Relaxed structures: V3Pd2

In V3Pd2, every V atom was replaced by Ti or Ta. Each began in the structure of V3Pd2, and the atoms and the lattice relaxed within its symmetry.

V3Pd2 (I4/mmm), relaxed in BEEF-vdW (VASP):
{"group": "I4/mmm", "cell": {"a": 2.992, "c": 16.039}, "sites": [["Pd", "4e", 0, 0, 0.1877], ["V", "2a", 0, 0, 0], ["V", "4e", 0, 0, 0.4109]]}

V3Pd2 (I4/mmm), relaxed in revTPSS (VASP):
{"group": "I4/mmm", "cell": {"a": 2.959, "c": 15.638}, "sites": [["Pd", "4e", 0, 0, 0.1892], ["V", "2a", 0, 0, 0], ["V", "4e", 0, 0, 0.4085]]}

V3Pd2 (I4/mmm), relaxed in LDA (SIESTA):
{"group": "I4/mmm", "cell": {"a": 2.938, "c": 15.367}, "sites": [["Pd", "4e", 0, 0, 0.1894], ["V", "2a", 0, 0, 0], ["V", "4e", 0, 0, 0.4085]]}

Ti3Pd2 (I4/mmm), unstable to distortion according to a learned potential, relaxed in PBEsol (our DFT code):
{"group": "I4/mmm", "cell": {"a": 3.175, "c": 15.479}, "sites": [["Pd", "4e", 0, 0, 0.1946], ["Ti", "2a", 0, 0, 0], ["Ti", "4e", 0, 0, 0.3899]]}

Ti3Pd2 (I4/mmm), unstable to distortion according to a learned potential, relaxed in BEEF-vdW (VASP):
{"group": "I4/mmm", "cell": {"a": 3.205, "c": 15.969}, "sites": [["Pd", "4e", 0, 0, 0.1931], ["Ti", "2a", 0, 0, 0], ["Ti", "4e", 0, 0, 0.3929]]}

Ti3Pd2 (I4/mmm), unstable to distortion according to a learned potential, relaxed in revTPSS (VASP):
{"group": "I4/mmm", "cell": {"a": 3.173, "c": 15.532}, "sites": [["Pd", "4e", 0, 0, 0.1956], ["Ti", "2a", 0, 0, 0], ["Ti", "4e", 0, 0, 0.39]]}

Ta3Pd2 (I4/mmm), relaxed in BEEF-vdW (VASP):
{"group": "I4/mmm", "cell": {"a": 3.303, "c": 15.735}, "sites": [["Pd", "4e", 0, 0, 0.1978], ["Ta", "2a", 0, 0, 0], ["Ta", "4e", 0, 0, 0.3944]]}

Ta3Pd2 (I4/mmm), relaxed in revTPSS (VASP):
{"group": "I4/mmm", "cell": {"a": 3.267, "c": 15.409}, "sites": [["Pd", "4e", 0, 0, 0.1993], ["Ta", "2a", 0, 0, 0], ["Ta", "4e", 0, 0, 0.3928]]}

Ta3Pd2 (I4/mmm), held on the lattice of V3Pd2, relaxed in r2SCAN (our DFT code):
{"group": "I4/mmm", "cell": {"a": 2.97, "c": 15.758}, "sites": [["Pd", "4e", 0, 0, 0.1995], ["Ta", "2a", 0, 0, 0], ["Ta", "4e", 0, 0, 0.3942]]}

Ta3Pd2 (I4/mmm), held on the lattice of V3Pd2, relaxed in PBEsol (our DFT code):
{"group": "I4/mmm", "cell": {"a": 2.949, "c": 15.639}, "sites": [["Pd", "4e", 0, 0, 0.1996], ["Ta", "2a", 0, 0, 0], ["Ta", "4e", 0, 0, 0.3948]]}

Ta3Pd2 (I4/mmm), held on the lattice of V3Pd2, relaxed in BEEF-vdW (VASP):
{"group": "I4/mmm", "cell": {"a": 2.992, "c": 16.04}, "sites": [["Pd", "4e", 0, 0, 0.1994], ["Ta", "2a", 0, 0, 0], ["Ta", "4e", 0, 0, 0.3947]]}

Ta3Pd2 (I4/mmm), held on the lattice of V3Pd2, relaxed in revTPSS (VASP):
{"group": "I4/mmm", "cell": {"a": 2.959, "c": 15.639}, "sites": [["Pd", "4e", 0, 0, 0.2], ["Ta", "2a", 0, 0, 0], ["Ta", "4e", 0, 0, 0.3946]]}
